Relaxed structures from a DFT study of interstitial Ta in MoS2 (P63/mmc)

They can include metastable forms and reference structures, such as a clean host or a free molecule. Learned potentials proposed many of the starting structures, and made any amorphous part.

A periodic cell (Mo18S36Ta, charge -2, net moment 1 μB), relaxed in DD-RSH-CAM:
55
Lattice="9.5196 0 0 4.7598 8.2442 0 0 0 12.4361" pbc="T T T"
Ta 3.005 1.431 0.614
S 0.98 0.756 1.3
S 3.163 3.579 1.542
S 9.504 3.684 1.633
S 4.729 6.357 1.637
S 11.145 6.405 1.628
S 7.967 6.468 1.603
S 4.955 0.884 1.667
S 7.85 0.954 1.699
S 6.346 3.666 1.657
Mo 6.327 7.361 3.088
Mo 9.453 1.864 3.184
Mo 4.775 4.567 3.202
Mo 7.931 4.62 3.152
Mo 11.095 4.572 3.157
Mo 9.584 7.314 3.192
Mo 12.694 7.317 3.183
Mo 3.382 1.859 3.294
Mo 6.371 1.882 3.288
S 1.641 0.966 4.603
S 3.17 3.717 4.732
S 9.515 3.706 4.693
S 11.137 6.385 4.713
S 4.813 6.451 4.681
S 7.922 6.469 4.66
S 4.856 0.855 4.818
S 7.974 0.909 4.762
S 6.389 3.752 4.754
S 9.504 1.849 7.719
S 3.166 1.855 7.731
S 6.371 1.854 7.718
S 4.796 4.611 7.725
S 7.936 4.589 7.74
S 11.079 4.6 7.727
S 6.346 7.302 7.717
S 9.52 7.303 7.725
S 12.698 7.321 7.743
Mo 1.553 0.876 9.225
Mo 4.804 0.902 9.216
Mo 3.195 3.753 9.232
Mo 7.937 0.917 9.261
Mo 6.367 3.679 9.272
Mo 9.513 3.68 9.27
Mo 4.776 6.425 9.279
Mo 7.938 6.414 9.275
Mo 11.106 6.419 9.269
S 3.181 1.858 10.748
S 6.34 1.822 10.786
S 9.523 1.83 10.777
S 4.768 4.59 10.803
S 7.94 4.584 10.812
S 11.109 4.585 10.797
S 6.37 7.345 10.819
S 12.692 7.331 10.803
S 9.519 7.351 10.794

A periodic cell (Mo18S36Ta, charge -3, net moment 2 μB), relaxed in DD-RSH-CAM:
55
Lattice="9.5196 0 0 4.7598 8.2442 0 0 0 12.4361" pbc="T T T"
Ta 3.013 1.398 0.588
S 0.999 0.767 1.312
S 3.154 3.56 1.512
S 9.507 3.685 1.639
S 4.727 6.36 1.631
S 11.153 6.4 1.629
S 7.968 6.475 1.614
S 4.952 0.881 1.657
S 7.857 0.958 1.707
S 6.344 3.672 1.655
Mo 6.313 7.368 3.093
Mo 9.458 1.871 3.199
Mo 4.761 4.572 3.195
Mo 7.928 4.62 3.159
Mo 11.102 4.57 3.167
Mo 9.598 7.311 3.197
Mo 12.699 7.314 3.185
Mo 3.373 1.85 3.298
Mo 6.364 1.883 3.285
S 1.641 0.969 4.614
S 3.173 3.708 4.732
S 9.515 3.712 4.701
S 4.81 6.449 4.684
S 11.144 6.386 4.721
S 7.92 6.476 4.659
S 4.854 0.855 4.813
S 7.968 0.909 4.764
S 6.381 3.755 4.751
S 9.516 1.849 7.73
S 3.16 1.862 7.74
S 6.377 1.859 7.716
S 4.806 4.614 7.718
S 7.936 4.586 7.734
S 11.074 4.604 7.727
S 6.348 7.297 7.717
S 9.514 7.294 7.713
S 12.696 7.324 7.745
Mo 1.559 0.853 9.244
Mo 4.807 0.887 9.196
Mo 3.201 3.781 9.226
Mo 7.937 0.92 9.261
Mo 6.367 3.688 9.27
Mo 9.511 3.691 9.272
Mo 4.78 6.418 9.277
Mo 7.933 6.405 9.273
Mo 11.097 6.421 9.268
S 3.19 1.878 10.742
S 6.332 1.819 10.777
S 9.522 1.834 10.778
S 4.774 4.594 10.806
S 7.938 4.584 10.813
S 11.105 4.59 10.796
S 6.365 7.319 10.828
S 12.691 7.333 10.798
S 9.508 7.357 10.792

A periodic cell (Mo18S36Ta, charge +5), relaxed in DD-RSH-CAM:
55
Lattice="9.5196 0 0 4.7598 8.2442 0 0 0 12.4361" pbc="T T T"
Ta 9.517 0.008 0.007
S 4.757 0.918 1.541
S 1.655 0.955 1.489
S 7.858 0.964 1.478
S 3.17 3.668 1.538
S 6.352 3.672 1.523
S 9.524 3.707 1.53
S 4.764 6.333 1.48
S 7.967 6.403 1.533
S 11.077 6.401 1.537
Mo 9.513 1.844 3.011
Mo 6.354 7.319 3.018
Mo 12.682 7.324 3.016
Mo 3.184 1.842 3.06
Mo 6.326 1.847 3.054
Mo 4.76 4.556 3.055
Mo 7.924 4.577 3.07
Mo 11.107 4.579 3.076
Mo 9.517 7.334 3.079
S 1.569 0.913 4.56
S 4.764 0.935 4.613
S 7.946 0.916 4.56
S 9.517 3.643 4.591
S 3.185 3.666 4.614
S 6.338 3.662 4.612
S 4.761 6.426 4.562
S 7.911 6.424 4.597
S 11.133 6.431 4.598
S 3.146 1.812 7.831
S 6.369 1.819 7.833
S 4.762 4.598 7.834
S 7.942 4.583 7.819
S 11.092 4.58 7.817
S 9.515 7.307 7.818
S 9.517 1.819 7.869
S 6.336 7.328 7.867
S 12.707 7.332 7.868
Mo 1.597 0.92 9.411
Mo 4.762 0.909 9.351
Mo 7.926 0.925 9.412
Mo 3.171 3.665 9.351
Mo 6.356 3.667 9.359
Mo 9.519 3.688 9.377
Mo 4.766 6.397 9.41
Mo 7.951 6.398 9.377
Mo 11.095 6.402 9.371
S 3.201 1.843 10.891
S 6.312 1.841 10.895
S 4.755 4.539 10.896
S 7.925 4.573 10.907
S 11.111 4.576 10.892
S 9.521 7.326 10.889
S 12.635 7.288 10.94
S 9.516 1.909 10.95
S 6.408 7.282 10.951

A periodic cell (Mo18S36Ta, charge +1), relaxed in DD-RSH-CAM:
55
Lattice="9.5196 0 0 4.7598 8.2442 0 0 0 12.4361" pbc="T T T"
Ta 9.579 0.193 0.54
S 1.94 1.026 1.399
S 4.636 6.297 1.438
S 7.715 0.987 1.586
S 9.493 3.653 1.635
S 7.927 6.407 1.611
S 11.019 6.408 1.624
S 4.742 0.969 1.691
S 3.186 3.7 1.681
S 6.289 3.686 1.657
Mo 6.299 7.423 3.04
Mo 9.465 1.746 3.101
Mo 12.615 7.357 3.103
Mo 3.177 1.895 3.244
Mo 6.271 1.893 3.235
Mo 4.757 4.59 3.228
Mo 7.879 4.564 3.169
Mo 11.081 4.592 3.164
Mo 9.472 7.343 3.169
S 7.838 6.439 4.638
S 4.756 6.516 4.626
S 1.53 0.923 4.653
S 7.905 0.925 4.681
S 9.494 3.625 4.654
S 11.078 6.434 4.682
S 4.726 0.912 4.772
S 3.14 3.733 4.752
S 6.325 3.706 4.761
S 3.169 1.831 7.821
S 6.336 1.838 7.811
S 9.53 1.847 7.85
S 4.762 4.573 7.816
S 6.365 7.327 7.839
S 9.518 7.306 7.847
S 12.674 7.31 7.818
S 7.959 4.592 7.856
S 11.085 4.582 7.854
Mo 7.918 0.91 9.33
Mo 4.761 6.41 9.34
Mo 1.603 0.914 9.371
Mo 4.763 0.917 9.356
Mo 3.174 3.669 9.358
Mo 6.357 3.668 9.36
Mo 9.524 3.671 9.413
Mo 7.939 6.416 9.397
Mo 11.11 6.411 9.394
S 3.19 1.838 10.888
S 6.344 1.827 10.883
S 9.488 1.754 10.916
S 4.763 4.578 10.882
S 7.918 4.576 10.923
S 11.12 4.578 10.921
S 6.295 7.333 10.924
S 9.523 7.339 10.914
S 12.733 7.351 10.895

A periodic cell (Mo18S36Ta, charge +1, net moment 4 μB), relaxed in DD-RSH-CAM:
55
Lattice="9.5196 0 0 4.7598 8.2442 0 0 0 12.4361" pbc="T T T"
S 4.767 0.925 1.644
S 3.175 3.669 1.64
S 6.348 3.667 1.637
S 1.571 0.907 1.696
S 7.943 0.915 1.679
S 9.519 3.668 1.652
S 4.764 6.436 1.689
S 7.934 6.418 1.653
S 11.105 6.417 1.655
Mo 3.184 1.841 3.169
Mo 6.334 1.841 3.192
Mo 9.511 1.855 3.227
Mo 4.754 4.566 3.175
Mo 7.93 4.585 3.18
Mo 11.106 4.575 3.179
Mo 6.369 7.311 3.233
Mo 9.512 7.331 3.184
Mo 12.674 7.323 3.226
S 1.606 0.93 4.732
S 4.757 0.929 4.714
S 7.918 0.928 4.746
S 3.179 3.663 4.711
S 6.335 3.667 4.714
S 9.519 3.688 4.728
S 4.758 6.396 4.737
S 7.954 6.404 4.736
S 11.088 6.405 4.728
S 3.191 1.839 7.701
S 6.325 1.84 7.694
S 9.52 1.848 7.693
S 4.76 4.556 7.702
S 7.944 4.577 7.716
S 11.1 4.581 7.718
S 6.361 7.316 7.684
S 9.522 7.315 7.715
S 12.673 7.314 7.697
Mo 1.605 0.921 9.204
Mo 4.767 0.913 9.246
Mo 7.91 0.933 9.196
Mo 3.173 3.669 9.25
Mo 6.349 3.659 9.249
Mo 4.768 6.389 9.203
Mo 7.944 6.403 9.237
Mo 9.524 3.678 9.255
Mo 11.095 6.403 9.26
S 9.515 1.809 10.739
S 12.708 7.336 10.734
S 3.174 1.827 10.775
S 6.345 1.826 10.776
S 4.76 4.576 10.777
S 7.931 4.577 10.792
S 11.104 4.576 10.79
S 6.336 7.329 10.752
S 9.512 7.319 10.786
Ta 9.517 0.002 12.432

A periodic cell (Mo18S36Ta, charge -1), relaxed in DD-RSH-CAM:
55
Lattice="9.5196 0 0 4.7598 8.2442 0 0 0 12.4361" pbc="T T T"
S 1.584 0.928 1.564
S 4.745 0.941 1.589
S 7.907 0.921 1.576
S 3.179 3.649 1.582
S 6.317 3.653 1.585
S 9.505 3.679 1.554
S 4.747 6.406 1.561
S 7.926 6.414 1.556
S 11.09 6.413 1.558
Mo 3.151 1.829 3.134
Mo 6.328 1.831 3.134
Mo 9.507 1.845 3.082
Mo 4.742 4.585 3.115
Mo 7.913 4.572 3.095
Mo 11.092 4.569 3.095
Mo 6.332 7.329 3.083
Mo 9.502 7.339 3.096
Mo 12.681 7.319 3.091
S 9.507 3.67 4.627
S 7.927 6.41 4.616
S 11.084 6.407 4.619
S 1.501 0.884 4.671
S 4.746 0.913 4.665
S 8.004 0.879 4.677
S 3.159 3.672 4.656
S 6.334 3.673 4.653
S 4.757 6.454 4.651
Ta 9.454 0.1 6.803
S 12.459 7.114 7.525
S 6.52 7.183 7.533
S 9.531 2.101 7.788
S 4.75 4.588 7.816
S 3.161 1.881 7.852
S 6.363 1.867 7.855
S 7.935 4.649 7.87
S 11.068 4.627 7.883
S 9.502 7.343 7.864
Mo 4.725 6.516 9.234
Mo 1.5 1.02 9.344
Mo 8.028 0.986 9.341
Mo 4.765 0.943 9.357
Mo 3.164 3.717 9.376
Mo 6.365 3.722 9.381
Mo 7.943 6.456 9.424
Mo 11.079 6.458 9.418
Mo 9.494 3.79 9.458
S 4.757 4.684 10.841
S 6.259 7.404 10.818
S 12.738 7.4 10.837
S 3.155 1.854 10.873
S 6.363 1.856 10.876
S 9.507 1.917 10.926
S 9.509 7.404 10.94
S 11.138 4.641 10.965
S 7.881 4.658 10.965

A periodic cell (Mo18S36Ta, charge -2, net moment 3 μB), relaxed in DD-RSH-CAM:
55
Lattice="9.5196 0 0 4.7598 8.2442 0 0 0 12.4361" pbc="T T T"
Ta 2.999 1.363 0.58
S 0.981 0.751 1.306
S 3.164 3.561 1.505
S 9.51 3.689 1.632
S 4.723 6.358 1.632
S 11.142 6.4 1.639
S 7.967 6.477 1.607
S 4.952 0.895 1.682
S 7.859 0.959 1.702
S 6.36 3.671 1.653
Mo 6.315 7.362 3.088
Mo 9.458 1.873 3.192
Mo 4.773 4.564 3.189
Mo 7.937 4.629 3.156
Mo 11.108 4.562 3.163
Mo 9.58 7.319 3.197
Mo 12.692 7.317 3.183
Mo 3.349 1.848 3.28
Mo 6.385 1.894 3.287
S 1.632 0.96 4.611
S 3.182 3.707 4.726
S 9.522 3.714 4.698
S 6.388 3.76 4.748
S 4.807 6.443 4.677
S 11.138 6.382 4.711
S 7.92 6.477 4.664
S 4.853 0.876 4.804
S 7.976 0.908 4.766
S 6.369 1.85 7.719
S 9.515 1.846 7.73
S 3.156 1.861 7.74
S 4.801 4.614 7.719
S 7.936 4.588 7.739
S 11.077 4.606 7.728
S 6.347 7.297 7.716
S 9.517 7.309 7.726
S 12.699 7.323 7.747
Mo 1.561 0.852 9.244
Mo 4.796 0.906 9.216
Mo 3.204 3.772 9.232
Mo 7.937 0.919 9.263
Mo 6.364 3.679 9.272
Mo 9.515 3.687 9.271
Mo 4.783 6.419 9.281
Mo 7.933 6.413 9.275
Mo 11.103 6.424 9.272
S 3.182 1.886 10.732
S 6.338 1.821 10.786
S 9.522 1.832 10.78
S 4.776 4.592 10.81
S 7.939 4.582 10.811
S 11.105 4.592 10.798
S 6.369 7.322 10.832
S 12.694 7.331 10.803
S 9.511 7.356 10.797

A periodic cell (Mo18S36Ta, net moment 3 μB), relaxed in DD-RSH-CAM:
55
Lattice="9.5196 0 0 4.7598 8.2442 0 0 0 12.4361" pbc="T T T"
S 4.761 0.927 1.648
S 3.176 3.665 1.633
S 6.354 3.674 1.629
S 9.518 3.668 1.648
S 7.935 6.424 1.643
S 11.101 6.416 1.646
S 1.565 0.911 1.694
S 7.958 0.916 1.657
S 4.777 6.432 1.694
Mo 3.179 1.844 3.168
Mo 6.309 1.865 3.195
Mo 9.515 1.861 3.222
Mo 4.761 4.563 3.16
Mo 7.932 4.599 3.169
Mo 11.11 4.575 3.172
Mo 6.377 7.31 3.227
Mo 9.505 7.318 3.175
Mo 12.676 7.296 3.216
S 1.601 0.93 4.73
S 4.746 0.92 4.704
S 7.908 0.923 4.727
S 3.182 3.666 4.703
S 6.342 3.683 4.707
S 9.518 3.693 4.718
S 4.765 6.391 4.724
S 7.957 6.405 4.733
S 11.084 6.405 4.718
S 3.186 1.841 7.701
S 6.294 1.854 7.678
S 9.531 1.859 7.708
S 4.752 4.524 7.682
S 7.933 4.575 7.736
S 11.098 4.587 7.735
S 6.372 7.32 7.703
S 9.526 7.316 7.729
S 12.698 7.328 7.72
Mo 1.623 0.936 9.209
Mo 7.867 0.996 9.19
Mo 4.797 6.311 9.197
Mo 4.757 0.923 9.254
Mo 3.179 3.659 9.259
Mo 6.322 3.651 9.256
Mo 9.52 3.684 9.276
Mo 7.955 6.398 9.265
Mo 11.103 6.408 9.271
S 9.507 1.8 10.739
S 6.34 7.322 10.728
S 12.743 7.357 10.713
S 3.167 1.827 10.787
S 6.326 1.834 10.799
S 4.754 4.557 10.806
S 7.921 4.571 10.801
S 11.108 4.583 10.799
S 9.525 7.326 10.795
Ta 4.771 8.213 12.434
